Crystal record: Cd5Hg2Se2Te5 (R3m)

This crystal was modelled from Cd5Zn2Se2Te5 (R3m; itself made from CdTe by substitution) by replacing Zn by Hg.

The geometry is from r2SCAN (VASP, 450 eV cutoff) under symmetry constraints. Single-point runs followed with the hybrid HSE06 (VASP). Values from PBEsol (VASP) and the machine-learned potential SevenNet-l3i5+D3(BJ) follow a separate relaxation.

Computing times, on virtual CPUs of a shared Intel Xeon server
Method | k-points | One run
r2SCAN (VASP) | 7×7×7 | 6.5 min on 16 CPUs
PBEsol (VASP) | 7×7×7 | 2.1 min on 12 CPUs
HSE06 (VASP) | 4×4×4 | 60 min on 16 CPUs
SevenNet-l3i5+D3(BJ) | n/a | 1 s on 1 CPU
One run is the wall time to compute the 14-atom cell from scratch, at fixed geometry with those k-points, plus any analysis of its bands, orbitals and charges, which differs between methods. Semilocal runs correct the energies, forces and stresses of HSE06 (VASP) for a coarse k-mesh, and a single run's time leaves them out.

Spin-orbit coupling is left out of the properties listed below, though the crystal holds Hg and Te. The HSE06 k-mesh is coarse, which can put its gap about 0.1 eV off.

Band gap (eV): r2SCAN gives 0.00, HSE06 gives 0.36, PBEsol gives 0.00
Formation energy (eV/atom): r2SCAN gives −0.482, PBEsol gives −0.337, SevenNet-l3i5+D3(BJ) gives −0.323
Volume per atom (Å³): r2SCAN gives 33.52, PBEsol gives 32.60, SevenNet-l3i5+D3(BJ) gives 33.10
Bulk modulus (GPa): SevenNet-l3i5+D3(BJ) gives 40

It has no band gap in r2SCAN.

At 0 K, SevenNet-l3i5+D3(BJ) finds no imaginary vibration in a supercell of 56 atoms.

The crystal is trigonal, R3m (No. 160, hexagonal axes), with a = 4.565 Å, c = 78.010 Å. Its sites are Hg 3a (0, 0, 0.1389), 3a (0, 0, 0.5708); Se 3a (0, 0, 0.7523), 3a (0, 0, 0.4624); Cd 3a (0, 0, 0.0025), 3a (0, 0, 0.7182), 3a (0, 0, 0.4283), 3a (0, 0, 0.8548), 3a (0, 0, 0.2866); Te 3a (0, 0, 0.0387), 3a (0, 0, 0.1754), 3a (0, 0, 0.8911), 3a (0, 0, 0.6071), 3a (0, 0, 0.3229).